Relaxed structures: Co2Pd7Ni5

The amount of Mn in Co2Pd7Ni5 was varied, by putting it in place of one Ni atom (site 4 of 5) in cells of 42 and 14 atoms. In each cell the atoms and the lattice relaxed.

Co2Pd7Ni5 (P3m1), spin-polarized, relaxed in r2SCAN+rVV10:
{"group": "P3m1", "cell": {"a": 2.663, "c": 29.44}, "sites": [["Co", "1a", 0, 0, 0.2532], ["Co", "1a", 0, 0, 0.8091], ["Ni", "1a", 0, 0, 0.1097], ["Ni", "1a", 0, 0, 0.5397], ["Ni", "1c", "2/3", "1/3", 0.4748], ["Ni", "1c", "2/3", "1/3", 0.6024], ["Ni", "1c", "2/3", "1/3", 0.7464], ["Pd", "1a", 0, 0, 0.4045], ["Pd", "1a", 0, 0, 0.6745], ["Pd", "1a", 0, 0, 0.9598], ["Pd", "1c", "2/3", "1/3", 0.04], ["Pd", "1c", "2/3", "1/3", 0.1824], ["Pd", "1c", "2/3", "1/3", 0.324], ["Pd", "1c", "2/3", "1/3", 0.8795]]}

Mn substituting for Ni (site 4 of 5) in Co2Pd7Ni5 (P3m1), 6.67% Mn, spin-polarized, relaxed in r2SCAN:
{"group": "P31m", "cell": {"a": 4.631, "c": 29.679}, "sites": [["Co", "3c", 0, 0.3312, 0.81], ["Co", "3c", 0, 0.333, 0.2526], ["Mn", "1a", 0, 0, 0.6019], ["Ni", "1a", 0, 0, 0.4768], ["Ni", "1a", 0, 0, 0.7469], ["Ni", "2b", "1/3", "2/3", 0.4739], ["Ni", "2b", "1/3", "2/3", 0.6033], ["Ni", "2b", "1/3", "2/3", 0.7475], ["Ni", "3c", 0, 0.3341, 0.1097], ["Ni", "3c", 0, 0.3601, 0.5381], ["Pd", "1a", 0, 0, 0.0404], ["Pd", "1a", 0, 0, 0.182], ["Pd", "1a", 0, 0, 0.3228], ["Pd", "1a", 0, 0, 0.8804], ["Pd", "2b", "1/3", "2/3", 0.0403], ["Pd", "2b", "1/3", "2/3", 0.1821], ["Pd", "2b", "1/3", "2/3", 0.3228], ["Pd", "2b", "1/3", "2/3", 0.8802], ["Pd", "3c", 0, 0.3323, 0.4033], ["Pd", "3c", 0, 0.3333, 0.9603], ["Pd", "3c", 0, 0.3361, 0.6755]]}

Mn substituting for Ni (site 4 of 5) in Co2Pd7Ni5 (P3m1), 6.67% Mn, spin-polarized, relaxed in PBEsol:
{"group": "P31m", "cell": {"a": 4.591, "c": 29.433}, "sites": [["Co", "3c", 0, 0.3322, 0.8103], ["Co", "3c", 0, 0.334, 0.2528], ["Mn", "1a", 0, 0, 0.6022], ["Ni", "1a", 0, 0, 0.4753], ["Ni", "1a", 0, 0, 0.7472], ["Ni", "2b", "1/3", "2/3", 0.4737], ["Ni", "2b", "1/3", "2/3", 0.6029], ["Ni", "2b", "1/3", "2/3", 0.7476], ["Ni", "3c", 0, 0.333, 0.1106], ["Ni", "3c", 0, 0.3461, 0.538], ["Pd", "1a", 0, 0, 0.0398], ["Pd", "1a", 0, 0, 0.1823], ["Pd", "1a", 0, 0, 0.3228], ["Pd", "1a", 0, 0, 0.8808], ["Pd", "2b", "1/3", "2/3", 0.0399], ["Pd", "2b", "1/3", "2/3", 0.1821], ["Pd", "2b", "1/3", "2/3", 0.323], ["Pd", "2b", "1/3", "2/3", 0.8806], ["Pd", "3c", 0, 0.3327, 0.4029], ["Pd", "3c", 0, 0.3334, 0.9602], ["Pd", "3c", 0, 0.335, 0.6751]]}

Mn substituting for Ni (site 4 of 5) in Co2Pd7Ni5 (P3m1), 6.67% Mn, spin-polarized, relaxed in r2SCAN+rVV10:
{"group": "P31m", "cell": {"a": 4.611, "c": 29.561}, "sites": [["Co", "3c", 0, 0.3315, 0.8103], ["Co", "3c", 0, 0.3332, 0.2526], ["Mn", "1a", 0, 0, 0.602], ["Ni", "1a", 0, 0, 0.4764], ["Ni", "1a", 0, 0, 0.7469], ["Ni", "2b", "1/3", "2/3", 0.4738], ["Ni", "2b", "1/3", "2/3", 0.6032], ["Ni", "2b", "1/3", "2/3", 0.7475], ["Ni", "3c", 0, 0.3334, 0.1097], ["Ni", "3c", 0, 0.3579, 0.538], ["Pd", "1a", 0, 0, 0.0402], ["Pd", "1a", 0, 0, 0.182], ["Pd", "1a", 0, 0, 0.3229], ["Pd", "1a", 0, 0, 0.8806], ["Pd", "2b", "1/3", "2/3", 0.0402], ["Pd", "2b", "1/3", "2/3", 0.182], ["Pd", "2b", "1/3", "2/3", 0.3228], ["Pd", "2b", "1/3", "2/3", 0.8805], ["Pd", "3c", 0, 0.3323, 0.4031], ["Pd", "3c", 0, 0.3333, 0.9604], ["Pd", "3c", 0, 0.336, 0.6755]]}

Mn substituting for Ni (site 4 of 5) in Co2Pd7Ni5 (P3m1), 20% Mn, spin-polarized, relaxed in r2SCAN:
14
Lattice="2.6955 0 0 -1.3478 2.3344 0 0 0 29.6346" pbc="T T T"
Pd 1.348 0.778 1.21
Ni 0 0 3.253
Pd 1.348 0.778 5.389
Co 0 0 7.47
Pd 1.348 0.778 9.531
Pd 0 0 11.906
Ni 1.348 0.778 14.017
Ni 0 0 15.912
Mn 1.348 0.778 17.862
Pd 0 0 20.053
Ni 1.348 0.778 22.189
Co 0 0 24.05
Pd 1.348 0.778 26.119
Pd 0 0 28.483

Mn substituting for Ni (site 4 of 5) in Co2Pd7Ni5 (P3m1), 20% Mn, spin-polarized, relaxed in PBEsol:
14
Lattice="2.6633 0 0 -1.3316 2.3065 0 0 0 29.4559" pbc="T T T"
Pd 1.332 0.769 1.184
Ni 0 0 3.259
Pd 1.332 0.769 5.359
Co 0 0 7.429
Pd 1.332 0.769 9.483
Pd 0 0 11.831
Ni 1.332 0.769 13.921
Ni 0 0 15.813
Mn 1.332 0.769 17.757
Pd 0 0 19.924
Ni 1.332 0.769 22.058
Co 0 0 23.904
Pd 1.332 0.769 25.966
Pd 0 0 28.304

Mn substituting for Ni (site 4 of 5) in Co2Pd7Ni5 (P3m1), 20% Mn, spin-polarized, relaxed in r2SCAN+rVV10:
14
Lattice="2.6837 0 0 -1.3418 2.3241 0 0 0 29.5154" pbc="T T T"
Pd 1.342 0.775 1.201
Ni 0 0 3.239
Pd 1.342 0.775 5.365
Co 0 0 7.439
Pd 1.342 0.775 9.495
Pd 0 0 11.854
Ni 1.342 0.775 13.956
Ni 0 0 15.845
Mn 1.342 0.775 17.791
Pd 0 0 19.974
Ni 1.342 0.775 22.101
Co 0 0 23.957
Pd 1.342 0.775 26.021
Pd 0 0 28.369

Mn substituting for Ni (site 4 of 5) in Co2Pd7Ni5 (P3m1), 20% Mn, spin-polarized, relaxed in HSE06:
14
Lattice="2.7452 0 0 -1.3726 2.3774 0 0 0 29.7899" pbc="T T T"
Pd 1.373 0.792 1.242
Ni 0 0 3.25
Pd 1.373 0.792 5.354
Co 0 0 7.476
Pd 1.373 0.792 9.599
Pd 0 0 11.96
Ni 1.373 0.792 14.052
Ni 0 0 15.997
Mn 1.373 0.792 17.94
Pd 0 0 20.126
Ni 1.373 0.792 22.288
Co 0 0 24.222
Pd 1.373 0.792 26.334
Pd 0 0 28.689
